Relaxed structures: InAlS3

In InAlS3, every S atom was replaced by Se or Te. Each began in the structure of InAlS3, and the atoms and the lattice relaxed within its symmetry.

InAlSe3 (R-3), held on the lattice of InAlS3, relaxed in PBEsol (GPAW):
{"group": "R-3", "cell": {"a": 6.278, "c": 17.054}, "sites": [["Al", "6c", 0, 0, 0.3412], ["In", "6c", 0, 0, 0.1335], ["Se", "18f", 0.0148, 0.3823, 0.9177]]}
